Relaxed structures: SrTiO3

In SrTiO3, every Ti atom was replaced by Sn or Hf. Each began in the structure of SrTiO3, and the atoms and the lattice relaxed within its symmetry.

SrSnO3 (I4/mcm), unstable to distortion according to a learned potential, relaxed in optB88-vdW (CP2K):
{"group": "I4/mcm", "cell": {"a": 5.731, "c": 8.369}, "sites": [["O", "4a", 0, 0, 0.25], ["O", "8h", 0.1913, 0.3087, 0], ["Sn", "4c", 0, 0, 0], ["Sr", "4b", 0, 0.5, 0.25]]}

SrHfO3 (I4/mcm), relaxed in optB88-vdW (CP2K):
{"group": "I4/mcm", "cell": {"a": 5.742, "c": 8.282}, "sites": [["Hf", "4c", 0, 0, 0], ["O", "4a", 0, 0, 0.25], ["O", "8h", 0.1987, 0.3013, 0], ["Sr", "4b", 0, 0.5, 0.25]]}

SrSnO3 (I4/mcm), held on the lattice of SrTiO3, relaxed in PBEsol (VASP):
{"group": "I4/mcm", "cell": {"a": 5.496, "c": 7.816}, "sites": [["O", "4a", 0, 0, 0.25], ["O", "8h", 0.1918, 0.3082, 0], ["Sn", "4c", 0, 0, 0], ["Sr", "4b", 0, 0.5, 0.25]]}

SrSnO3 (I4/mcm), held on the lattice of SrTiO3, relaxed in optB88-vdW (CP2K):
{"group": "I4/mcm", "cell": {"a": 5.546, "c": 7.875}, "sites": [["O", "4a", 0, 0, 0.25], ["O", "8h", 0.1922, 0.3078, 0], ["Sn", "4c", 0, 0, 0], ["Sr", "4b", 0, 0.5, 0.25]]}
